Computed properties of Ti2WRu (Fm-3m)

This crystal was built from Ti2WMo (Fm-3m; itself made from Ta2WMo by substitution) by replacing Mo by Ru.

PBEsol: plane-wave DFT (VASP), gave the structure
PET-OMAD-S: machine-learned potential, relaxed for itself
r2SCAN: meta-GGA DFT (VASP), relaxed for itself

Computing times, on virtual CPUs of a shared Intel Xeon server
Method | k-points | One run
PBEsol (VASP) | 10×10×10 | 34 s on 1 CPU
r2SCAN (VASP) | 10×10×10 | 93 s on 1 CPU
PET-OMAD-S | n/a | under 1 s on 1 CPU
One run is the wall time to compute the 4-atom cell from scratch, at fixed geometry with those k-points, plus any analysis of its bands, orbitals and charges, which differs between methods.

The thermal expansion is from quasi-harmonic theory to first order, for the perfect crystal. Against 85 measured crystals, PBEsol's mean coefficient was typically 8% off in insulators and 12% in metals, mostly too low, and one time in ten a quarter off or more. The phonons were computed in supercells, with k-meshes of their own and a smearing of 0.3 eV. The learned potential's expansion is only a rough guide: typically 10% off PBEsol's, and at times a third or more. A metal's electrons add a small part, which the learned potential leaves out. The heat capacity is that of harmonic phonons and any free electrons at the static lattice, with the work of expansion. Against 97 measured crystals, PBEsol's heat capacity was typically 1.5% off, and one time in ten 5% or more.

Property | PBEsol | PET-OMAD-S | r2SCAN
Formation energy (eV/atom) | −0.290 | −0.283 | −0.290
Volume per atom (Å³) | 14.75 | 14.77 | 15.06
Mean linear thermal expansion coefficient at 300 K (10⁻⁶/K) | 7.10 | 7.65 | n/a
Heat capacity at constant pressure at 300 K (J/(K·mol of atoms)) | 24.0 | 23.5 | n/a

It has no band gap in PBEsol, and the states at the Fermi level are mainly Ti d and W d.

At 0 K, PBEsol finds no imaginary vibration at the zone centre.

{"space_group": "Fm-3m (No. 225)", "abc_angstrom": [6.179, 6.179, 6.179], "angles": [90, 90, 90], "sites": [["Ti", "8c", 0.25, 0.25, 0.25], ["Ru", "4b", 0, 0, 0.5], ["W", "4a", 0, 0, 0]]}